Relaxed structures: IrCo

Biaxial strain was applied to IrCo in the (0001) plane. Positive strain is tensile. The atoms and the rest of the lattice relaxed, so that the only stress is the imposed one.

IrCo (P63/mmc), +1.2% biaxial strain in the (0001) plane, spin-polarized, not the ground state, relaxed in PBE (VASP):
{"group": "P6_3/mmc", "cell": {"a": 2.7, "c": 8.341}, "sites": [["Co", "2c", "1/3", "2/3", 0.25], ["Ir", "2a", 0, 0, 0]]}

IrCo (P63/mmc), +2.4% biaxial strain in the (0001) plane, spin-polarized, not the ground state, relaxed in PBE (VASP):
{"group": "P6_3/mmc", "cell": {"a": 2.732, "c": 8.293}, "sites": [["Co", "2c", "1/3", "2/3", 0.25], ["Ir", "2a", 0, 0, 0]]}

IrCo (P63/mmc), +3.6% biaxial strain in the (0001) plane, spin-polarized, not the ground state, relaxed in PBE (VASP):
{"group": "P6_3/mmc", "cell": {"a": 2.764, "c": 8.243}, "sites": [["Co", "2c", "1/3", "2/3", 0.25], ["Ir", "2a", 0, 0, 0]]}

IrCo (P63/mmc), +3.6% biaxial strain in the (0001) plane, other dimensions held, spin-polarized, not the ground state, relaxed in PBE (VASP):
{"group": "P6_3/mmc", "cell": {"a": 2.764, "c": 8.39}, "sites": [["Co", "2c", "1/3", "2/3", 0.25], ["Ir", "2a", 0, 0, 0]]}
